Relaxed structures: Mg3Pb5S7Se

One point defect at a time was put into Mg3Pb5S7Se: S vacancy (site 4 of 7); S vacancy (site 5 of 7); Se-on-Pb antisite (site 2 of 5). The perfect cell has 48 atoms. Its lattice was held, and the atoms relaxed.

Mg3Pb5S7Se (Cm), relaxed in r2SCAN:
{"group": "Cm", "cell": {"a": 6.954, "b": 4.015, "c": 27.069, "beta": 94.91}, "sites": [["Mg", "2a", 0.0011, 0.5, 0.5034], ["Mg", "2a", 0.1321, 0, 0.3966], ["Mg", "2a", 0.3701, 0.5, 0.61], ["Pb", "2a", 0.1215, 0.5, 0.8644], ["Pb", "2a", 0.2433, 0, 0.7299], ["Pb", "2a", 0.2558, 0.5, 0.2675], ["Pb", "2a", 0.3777, 0, 0.1332], ["Pb", "2a", 0.4996, 0.5, 0.9988], ["S", "2a", 0.0534, 0.5, 0.6598], ["S", "2a", 0.0665, 0, 0.1996], ["S", "2a", 0.1851, 0, 0.5553], ["S", "2a", 0.1884, 0.5, 0.0652], ["S", "2a", 0.3103, 0, 0.9308], ["S", "2a", 0.3163, 0.5, 0.449], ["S", "2a", 0.4322, 0.5, 0.7963], ["Se", "2a", 0.4467, 0, 0.3403]]}

Mg3Pb5S7Se (Cm), relaxed in PBEsol:
{"group": "Cm", "cell": {"a": 6.901, "b": 3.984, "c": 26.745, "beta": 94.93}, "sites": [["Mg", "2a", 0.1298, 0, 0.3896], ["Mg", "2a", 0.368, 0.5, 0.6037], ["Mg", "2a", 0.4989, 0, 0.4966], ["Pb", "2a", 0.0005, 0, 0.0014], ["Pb", "2a", 0.1225, 0.5, 0.8673], ["Pb", "2a", 0.2445, 0, 0.7333], ["Pb", "2a", 0.2566, 0.5, 0.2697], ["Pb", "2a", 0.3784, 0, 0.1355], ["S", "2a", 0.0677, 0, 0.2033], ["S", "2a", 0.1836, 0, 0.5509], ["S", "2a", 0.1897, 0.5, 0.0691], ["S", "2a", 0.3116, 0, 0.9349], ["S", "2a", 0.3148, 0.5, 0.4442], ["S", "2a", 0.4337, 0.5, 0.8008], ["S", "2a", 0.4463, 0, 0.3395], ["Se", "2a", 0.0536, 0.5, 0.6602]]}

A neutral S vacancy (site 4 of 7) in Mg3Pb5S7Se (Cm), 48-atom cell, relaxed in r2SCAN:
47
Lattice="0 -6.9545 0 6.0228 -3.4772 0 2.0076 1.1591 26.9695" pbc="T T T"
Pb 4.013 -6.956 0.017
Pb 0.003 -6.947 0.017
Pb 2.016 -3.478 0.017
S 6.026 -5.793 1.815
S 2.006 -5.794 1.901
S 4.015 -2.32 1.901
Pb 6.02 -8.096 3.614
Pb 4.029 -4.647 3.614
Pb 1.991 -1.169 3.615
S 3.967 -6.982 5.62
S 2.047 -3.504 5.618
S 6.019 -3.43 5.618
Pb 2.003 -5.797 7.222
Pb 4.011 -2.322 7.222
Pb 6.018 -5.798 7.309
S 6.017 -7.913 9.46
S 4.186 -4.742 9.46
S 1.825 -1.264 9.453
Mg 3.789 -7.085 10.411
Mg 2.219 -3.605 10.407
Mg 6.018 -3.23 10.407
S 2.006 -5.806 12.051
S 4.005 -2.314 12.051
Mg 6.012 -8.419 13.547
Mg 3.745 -4.493 13.547
Mg 2.248 -1.02 13.548
S 4.147 -6.879 14.707
S 5.994 -3.678 14.673
S 1.82 -3.402 14.673
Mg 6.025 -5.794 16.279
Mg 2.036 -5.787 16.431
Mg 4.037 -2.298 16.431
Se 6.044 -8.116 17.648
Se 4.024 -4.617 17.648
Se 2.02 -1.152 17.634
Pb 4.023 -6.95 19.788
Pb 2.017 -3.467 19.789
Pb 6.036 -3.474 19.789
S 2.02 -5.783 21.44
S 4.032 -2.314 21.44
S 6.024 -5.795 21.466
Pb 6.03 -8.108 23.399
Pb 4.024 -4.633 23.399
Pb 2.014 -1.156 23.382
S 4.01 -6.958 25.118
S 2.011 -3.454 25.118
S 6.044 -3.486 25.118

A neutral S vacancy (site 4 of 7) in Mg3Pb5S7Se (Cm), 48-atom cell, relaxed in PBEsol:
47
Lattice="0 -6.901 0 5.9765 -3.4505 0 1.9922 1.1502 26.6464" pbc="T T T"
Pb 5.977 -10.344 0.024
Pb 3.98 -6.904 0.025
Pb 1.999 -3.454 0.024
S 5.976 -5.751 1.818
S 1.989 -5.751 1.868
S 3.983 -2.303 1.868
Pb 5.974 -8.042 3.575
Pb 3.991 -4.608 3.575
Pb 1.979 -1.158 3.576
S 3.944 -6.924 5.513
S 2.025 -3.473 5.512
S 5.973 -3.411 5.512
Pb 1.988 -5.752 7.143
Pb 3.981 -2.303 7.143
Pb 5.972 -5.753 7.168
S 5.973 -7.867 9.279
S 4.142 -4.696 9.279
S 1.827 -1.246 9.276
Mg 3.782 -7.018 10.271
Mg 2.187 -3.567 10.27
Mg 5.973 -3.224 10.27
S 1.991 -5.755 11.886
S 3.98 -2.299 11.886
Mg 5.972 -8.319 13.363
Mg 3.75 -4.47 13.363
Mg 2.216 -1.021 13.366
S 4.12 -6.823 14.543
S 5.965 -3.625 14.532
S 1.836 -3.373 14.532
Mg 5.979 -5.749 16.12
Mg 2.004 -5.745 16.201
Mg 3.995 -2.293 16.201
Se 5.987 -8.057 17.476
Se 3.984 -4.589 17.476
Se 2.007 -1.142 17.468
Pb 3.989 -6.898 19.565
Pb 1.998 -3.445 19.564
Pb 5.984 -3.448 19.564
S 5.977 -5.751 21.247
S 1.998 -5.741 21.226
S 3.996 -2.301 21.226
Pb 5.98 -8.047 23.127
Pb 3.99 -4.599 23.127
Pb 1.996 -1.148 23.112
S 3.978 -6.905 24.849
S 5.989 -3.457 24.847
S 1.993 -3.436 24.847

A neutral S vacancy (site 5 of 7) in Mg3Pb5S7Se (Cm), 48-atom cell, relaxed in r2SCAN:
47
Lattice="0 -6.9545 0 6.0228 -3.4772 0 2.0076 1.1591 26.9695" pbc="T T T"
Pb 0.003 -6.953 0.03
Pb 4.012 -6.963 0.031
Pb 1.999 -3.476 0.031
S 2.012 -5.793 1.93
S 6.003 -5.785 1.931
S 4.014 -2.34 1.931
Pb 6.016 -8.118 3.624
Pb 4.009 -4.64 3.641
Pb 2.001 -1.163 3.624
S 4.005 -6.966 5.627
S 1.993 -3.481 5.627
S 6.021 -3.478 5.589
Pb 1.994 -5.803 7.246
Pb 6.012 -5.793 7.252
Pb 4.012 -2.329 7.252
S 6.003 -8.095 9.337
S 3.992 -4.65 9.344
S 2.013 -1.186 9.337
Mg 3.989 -6.959 10.367
Mg 1.99 -3.498 10.367
Mg 6.018 -3.48 10.547
S 1.871 -5.874 12.15
S 6.046 -5.59 12.187
S 4.204 -2.401 12.187
Mg 6.036 -7.825 13.261
Mg 3.788 -4.768 13.264
Mg 2.264 -1.292 13.261
S 4.013 -6.948 14.806
S 2.012 -3.482 14.806
Mg 6.029 -6.053 16.4
Mg 2.24 -5.661 16.398
Mg 3.796 -2.184 16.4
Se 6.028 -8.302 17.564
Se 4.188 -4.536 17.564
Se 1.847 -1.06 17.564
Pb 4.02 -6.952 19.781
Pb 2.012 -3.474 19.781
Pb 6.026 -3.476 19.816
S 2.06 -5.765 21.448
S 6.027 -5.849 21.45
S 3.971 -2.288 21.45
Pb 6.025 -8.13 23.407
Pb 4.03 -4.628 23.407
Pb 1.994 -1.149 23.407
S 4.017 -6.955 25.147
S 2.008 -3.475 25.147
S 6.019 -3.479 25.234

A neutral S vacancy (site 5 of 7) in Mg3Pb5S7Se (Cm), 48-atom cell, relaxed in PBEsol:
47
Lattice="0 -6.901 0 5.9765 -3.4505 0 1.9922 1.1502 26.6464" pbc="T T T"
Pb 0.004 -6.899 0.038
Pb 3.983 -6.908 0.038
Pb 1.986 -3.448 0.038
S 1.998 -5.747 1.882
S 5.965 -5.746 1.883
S 3.983 -2.312 1.883
Pb 5.973 -8.055 3.586
Pb 3.982 -4.602 3.599
Pb 1.987 -1.151 3.586
S 3.98 -6.909 5.511
S 1.984 -3.45 5.511
S 5.977 -3.45 5.491
Pb 1.987 -5.754 7.157
Pb 5.971 -5.75 7.159
Pb 3.982 -2.305 7.159
S 5.969 -8.036 9.17
S 3.966 -4.611 9.175
S 2.001 -1.164 9.17
Mg 3.975 -6.904 10.271
Mg 1.985 -3.457 10.271
Mg 5.975 -3.452 10.369
S 1.865 -5.825 11.966
S 5.987 -5.584 11.978
S 4.134 -2.375 11.978
Mg 5.982 -7.806 13.118
Mg 3.781 -4.718 13.118
Mg 2.207 -1.268 13.118
S 3.984 -6.898 14.635
S 1.995 -3.452 14.635
Mg 5.979 -5.978 16.199
Mg 2.193 -5.635 16.199
Mg 3.789 -2.185 16.199
Se 5.978 -8.217 17.422
Se 4.132 -4.515 17.423
Se 1.85 -1.066 17.422
Pb 3.987 -6.9 19.551
Pb 1.994 -3.449 19.551
Pb 5.979 -3.449 19.625
S 5.978 -5.794 21.24
S 2.032 -5.728 21.243
S 3.948 -2.278 21.24
Pb 5.977 -8.06 23.135
Pb 3.994 -4.595 23.135
Pb 1.985 -1.145 23.135
S 3.984 -6.901 24.869
S 1.992 -3.451 24.869
S 5.977 -3.45 24.914

A neutral Se-on-Pb antisite (site 2 of 5) in Mg3Pb5S7Se (Cm), 48-atom cell, relaxed in r2SCAN:
48
Lattice="0 -6.9545 0 6.0228 -3.4772 0 2.0076 1.1591 26.9695" pbc="T T T"
Pb 3.893 -7.064 0.042
Pb 5.867 -3.528 0.042
S 3.839 -2.42 1.546
S 5.934 -6.119 1.991
S 1.683 -5.711 1.991
Se 0.317 -4.454 3.271
Pb 4.072 -4.519 3.892
Pb 2.138 -1.168 3.892
S 4.099 -6.849 5.46
S 6.156 -3.458 5.46
S 2.26 -3.331 5.783
Pb 2.139 -5.714 7.333
Pb 6.159 -5.722 7.333
Pb 4.203 -2.21 7.356
S 4.122 -4.557 9.202
S 2.13 -1.106 9.202
S 6.198 -8.012 9.293
Mg 2.127 -3.408 10.542
Mg 4.13 -6.892 10.554
Mg 6.134 -3.409 10.554
S 2.084 -5.783 12.031
S 6.071 -5.735 12.031
S 4.078 -2.282 12.021
Mg 6.07 -8.086 13.399
Mg 4.063 -4.616 13.401
Mg 2.049 -1.128 13.401
S 4.022 -6.952 14.878
S 2.01 -3.476 14.859
S 6.028 -3.472 14.878
Mg 1.979 -5.806 16.258
Mg 5.999 -5.815 16.258
Mg 3.992 -2.332 16.256
Se 5.964 -8.147 17.767
Se 3.94 -4.66 17.779
Se 1.95 -1.212 17.779
Pb 3.948 -6.999 19.721
Pb 1.939 -3.517 19.707
Pb 5.951 -3.513 19.721
S 3.915 -2.376 21.501
S 1.918 -5.909 21.564
S 5.88 -5.816 21.564
Pb 5.908 -8.18 23.335
Pb 3.922 -4.694 23.309
Pb 1.911 -1.211 23.309
S 3.899 -7.012 25.078
S 5.915 -3.549 25.078
S 7.757 -7.112 25.327
Pb 3.974 -2.342 26.833

A neutral Se-on-Pb antisite (site 2 of 5) in Mg3Pb5S7Se (Cm), 48-atom cell, relaxed in PBEsol:
48
Lattice="0 -6.901 0 5.9765 -3.4505 0 1.9922 1.1502 26.6464" pbc="T T T"
Pb 3.847 -6.983 0.083
Pb 5.837 -3.528 0.083
S 3.812 -2.4 1.573
S 5.892 -6.091 2.065
S 1.655 -5.654 2.065
Se 6.12 -7.968 3.429
Pb 4.024 -4.493 3.737
Pb 2.105 -1.17 3.737
S 4.178 -6.851 5.297
S 6.117 -3.308 5.297
S 2.224 -3.316 5.641
Pb 2.145 -5.67 7.171
Pb 6.123 -5.659 7.171
Pb 4.166 -2.195 7.204
S 6.193 -7.926 9.064
S 4.119 -4.519 9.051
S 2.13 -1.074 9.051
Mg 4.106 -6.828 10.374
Mg 2.13 -3.371 10.372
Mg 6.101 -3.381 10.374
S 2.067 -5.721 11.848
S 6.039 -5.701 11.848
S 4.071 -2.25 11.832
Mg 6.033 -8.019 13.216
Mg 4.039 -4.577 13.22
Mg 2.04 -1.115 13.22
S 3.994 -6.894 14.686
S 2.007 -3.442 14.672
S 5.987 -3.446 14.686
Mg 1.968 -5.765 16.069
Mg 5.952 -5.765 16.069
Mg 3.961 -2.314 16.066
Se 5.914 -8.087 17.575
Se 3.912 -4.628 17.59
Se 1.933 -1.2 17.59
Pb 3.911 -6.947 19.519
Pb 1.912 -3.497 19.522
Pb 5.9 -3.491 19.519
S 1.896 -5.851 21.346
S 5.841 -5.784 21.346
S 3.874 -2.364 21.287
Pb 5.847 -8.126 23.097
Pb 3.873 -4.66 23.091
Pb 1.885 -1.217 23.091
S 3.862 -6.953 24.85
S 5.87 -3.531 24.85
S 7.707 -7.052 25.034
Pb 3.895 -2.352 26.613
